Relaxed structures: PtSe2

In a sheet of PtSe2, every Pt atom was replaced by Mo, Sn, Ta or W. Each began in the structure of PtSe2, and the atoms and the in-plane lattice relaxed within its symmetry.

A sheet of MoSe2, unstable to distortion according to a learned potential, relaxed in PBEsol (VASP):
3
Lattice="-3.2168 0.0511 0 1.5642 -2.8114 0 0 0 15.6244" pbc="T T F"
Se -1.547 -0.82 6.084
Mo 0.046 -1.774 7.812
Se -1.577 -2.677 9.541

A sheet of WSe2, held on the lattice of PtSe2, relaxed in PBEsol (VASP):
3
Lattice="-3.6997 0.0588 0 1.7989 -3.2334 0 0 0 16.7912" pbc="T T F"
Se -1.779 -0.943 6.923
W 0.053 -2.041 8.396
Se -1.813 -3.079 9.868
